Relaxed structures: TaGeSi

The amount of Al in TaGeSi was varied, by putting it in place of one Si atom in cells of 27 and 18 atoms. In each cell the atoms and the lattice relaxed.

Al substituting for Si in TaGeSi (P3212), 11.1% Al, relaxed in PBEsol (VASP):
27
Lattice="2.4329 4.2074 -6.6764 2.4329 -4.2074 -6.6764 -4.8458 0 -6.669" pbc="T T T"
Ta -1.185 -2.118 -15.576
Ge 1.184 -0.676 -15.58
Si -1.152 0.674 -15.557
Ge 3.691 -0.671 -13.356
Ta -1.216 2.099 -13.35
Si -1.22 -3.51 -13.336
Ge -1.161 -0.684 -13.339
Si 1.186 0.648 -13.324
Ge -2.381 -2.82 -11.106
Al 0.011 -1.368 -11.123
Ta -2.453 0.049 -11.137
Ta 2.475 0.049 -11.11
Ge 0.011 1.356 -11.123
Si -2.42 2.851 -11.122
Si 1.242 -3.51 -8.91
Ge -3.669 -0.671 -8.891
Ge 1.183 -0.684 -8.907
Si -1.164 0.648 -8.922
Ta 1.238 2.099 -8.896
Ta -1.213 -2.125 -8.833
Ta 1.207 -2.118 -6.671
Ge -1.162 -0.676 -6.667
Si 1.174 0.674 -6.69
Ta -1.197 2.083 -6.737
Ge -0.029 1.388 -4.465
Si 0.01 -1.356 -4.448
Ta -2.422 -0.043 -4.447

Al substituting for Si in TaGeSi (P3212), 16.7% Al, relaxed in PBEsol (VASP):
18
Lattice="4.8519 0 -0.0088 -2.4259 4.2071 0.0044 -0.0238 0 13.3869" pbc="T T T"
Si 1.201 0.683 0.009
Ta 2.422 0.004 2.227
Ge -0.004 1.391 2.231
Al 2.422 2.834 2.227
Si 3.643 0.683 4.444
Ta 1.183 2.089 4.526
Ge -1.275 3.526 4.466
Si 1.154 0.668 6.702
Ta 3.607 2.094 6.694
Ge 1.232 3.539 6.701
Ta 2.41 0.017 8.92
Ge -0.016 1.369 8.925
Si 2.41 2.846 8.92
Si 3.666 0.668 11.138
Ta 1.213 2.094 11.146
Ge -1.264 3.539 11.149
Ta -1.215 2.089 13.323
Ge 1.243 3.526 13.383
